Relaxed structures: EuOs4Sb12

A uniaxial stress strained EuOs4Sb12 along [111]. Positive strain is tensile. Indices refer to the conventional cell of the ordered crystal (Im-3). The atoms and the rest of the lattice relaxed, so that the only stress is the imposed one.

EuOs4Sb12 (Im-3), +1% uniaxial strain along [111], spin-polarized, relaxed in PBE:
{"group": "R-3", "cell": {"a": 13.297, "c": 8.251}, "sites": [["Eu", "3a", 0, 0, 0], ["Os", "3b", 0, 0, 0.5], ["Os", "9d", 0, 0.5, 0.5], ["Sb", "18f", 0.0091, 0.8346, 0.3312], ["Sb", "18f", 0.0538, 0.4487, 0.7872]]}

EuOs4Sb12 (Im-3), +2% uniaxial strain along [111], spin-polarized, relaxed in PBE:
{"group": "R-3", "cell": {"a": 13.256, "c": 8.333}, "sites": [["Eu", "3a", 0, 0, 0], ["Os", "3b", 0, 0, 0.5], ["Os", "9d", 0, 0.5, 0.5], ["Sb", "18f", 0.0095, 0.8349, 0.331], ["Sb", "18f", 0.0534, 0.4488, 0.7859]]}

EuOs4Sb12 (Im-3), +3% uniaxial strain along [111], spin-polarized, relaxed in PBE:
{"group": "R-3", "cell": {"a": 13.217, "c": 8.414}, "sites": [["Eu", "3a", 0, 0, 0], ["Os", "3b", 0, 0, 0.5], ["Os", "9d", 0, 0.5, 0.5], ["Sb", "18f", 0.0099, 0.8352, 0.3306], ["Sb", "18f", 0.0531, 0.4489, 0.7847]]}

EuOs4Sb12 (Im-3), +3% uniaxial strain along [111], other dimensions held, spin-polarized, relaxed in PBE:
{"group": "R-3", "cell": {"a": 13.34, "c": 8.414}, "sites": [["Eu", "3a", 0, 0, 0], ["Os", "3b", 0, 0, 0.5], ["Os", "9d", 0, 0.5, 0.5], ["Sb", "18f", 0.0091, 0.8351, 0.3306], ["Sb", "18f", 0.0538, 0.4489, 0.785]]}
